Tetragonal SnGeSi14 from first principles

The starting structure is that of GeSi7 (P-43m), with 1/2 of the Ge replaced by Sn in one ordered arrangement.

The geometry is from PBE (our DFT code, 420 eV cutoff) under symmetry constraints. Single-point runs followed with the hybrid HSE06@PBE (GPAW). Values from the machine-learned potential SevenNet-l3i5 and PBEsol (VASP) follow a separate relaxation.

Computing times, on virtual CPUs of a shared Intel Xeon (Granite Rapids) server
Method | k-points | One run
PBE (our DFT code) | 3×3×5 | 59 s on 1 CPU
PBEsol (VASP) | 3×3×5 | not given
TPSS (VASP) | 3×3×5 | not given
HSE06@PBE (GPAW) | 2×2×3 | not given
SevenNet-l3i5 | n/a | under 1 s on 1 CPU
One run is the wall time to compute the 16-atom cell from scratch, at fixed geometry with those k-points, plus any analysis of its bands, orbitals and charges, which differs between methods.

{"space_group": "P-4m2 (No. 115)", "abc_angstrom": [7.865, 7.865, 5.546], "angles": [90, 90, 90], "sites": [["Si", "4j", 0.2643, 0, 0.267], ["Si", "2g", 0.5, 0, 0.0017], ["Si", "4i", 0.2539, 0.2539, 0.5], ["Si", "4k", 0.2494, 0.5, 0.2485], ["Ge", "1b", 0.5, 0.5, 0], ["Sn", "1a", 0, 0, 0]]}

Property | Method and value
Band gap (eV) | PBE gives 0.33, HSE06@PBE gives 0.87, PBEsol gives 0.18
Formation energy (eV/atom) | PBE gives 0.047, SevenNet-l3i5 gives 0.049, PBEsol gives 0.046
Volume per atom (Å³) | PBE gives 21.44, SevenNet-l3i5 gives 21.39, PBEsol gives 21.02
Bulk modulus (GPa) | SevenNet-l3i5 gives 82
Harmonic-mean electron mass (m_e) | PBE gives 0.270
Harmonic-mean hole mass (m_e) | PBE gives 0.21

In PBE the gap is direct; the valence edge is mainly Si p.

At 0 K, SevenNet-l3i5 finds no imaginary vibration in a supercell of 32 atoms. In PBE it is unstable against its elements.